Relaxed structures: WVS4

Biaxial strain was applied to WVS4 in the (0001) plane. Positive strain is tensile. The atoms and the rest of the lattice relaxed, so that the only stress is the imposed one.

WVS4 (P-3m1), -2% biaxial strain in the (0001) plane, spin-polarized, relaxed in PBE+D3(BJ) (VASP):
{"group": "P-3m1", "cell": {"a": 3.084, "c": 23.862}, "sites": [["S", "2d", "1/3", "2/3", 0.3148], ["S", "2d", "1/3", "2/3", 0.4402], ["S", "2d", "1/3", "2/3", 0.8054], ["S", "2d", "1/3", "2/3", 0.9394], ["V", "2d", "1/3", "2/3", 0.6224], ["W", "2d", "1/3", "2/3", 0.1276]]}

WVS4 (P-3m1), -1% biaxial strain in the (0001) plane, spin-polarized, relaxed in PBE+D3(BJ) (VASP):
{"group": "P-3m1", "cell": {"a": 3.115, "c": 23.773}, "sites": [["S", "2d", "1/3", "2/3", 0.315], ["S", "2d", "1/3", "2/3", 0.4401], ["S", "2d", "1/3", "2/3", 0.8055], ["S", "2d", "1/3", "2/3", 0.9391], ["V", "2d", "1/3", "2/3", 0.6223], ["W", "2d", "1/3", "2/3", 0.1277]]}

WVS4 (P-3m1), +1% biaxial strain in the (0001) plane, spin-polarized, relaxed in PBE+D3(BJ) (VASP):
{"group": "P-3m1", "cell": {"a": 3.178, "c": 23.596}, "sites": [["S", "2d", "1/3", "2/3", 0.3155], ["S", "2d", "1/3", "2/3", 0.4401], ["S", "2d", "1/3", "2/3", 0.8058], ["S", "2d", "1/3", "2/3", 0.9385], ["V", "2d", "1/3", "2/3", 0.622], ["W", "2d", "1/3", "2/3", 0.1279]]}

WVS4 (P-3m1), +2% biaxial strain in the (0001) plane, spin-polarized, relaxed in PBE+D3(BJ) (VASP):
{"group": "P-3m1", "cell": {"a": 3.209, "c": 23.516}, "sites": [["S", "2d", "1/3", "2/3", 0.3157], ["S", "2d", "1/3", "2/3", 0.44], ["S", "2d", "1/3", "2/3", 0.806], ["S", "2d", "1/3", "2/3", 0.9382], ["V", "2d", "1/3", "2/3", 0.6219], ["W", "2d", "1/3", "2/3", 0.1279]]}

WVS4 (P-3m1), +2% biaxial strain in the (0001) plane, other dimensions held, spin-polarized, relaxed in PBE+D3(BJ) (VASP):
{"group": "P-3m1", "cell": {"a": 3.209, "c": 23.682}, "sites": [["S", "2d", "1/3", "2/3", 0.3161], ["S", "2d", "1/3", "2/3", 0.4397], ["S", "2d", "1/3", "2/3", 0.8065], ["S", "2d", "1/3", "2/3", 0.9377], ["V", "2d", "1/3", "2/3", 0.6219], ["W", "2d", "1/3", "2/3", 0.1279]]}
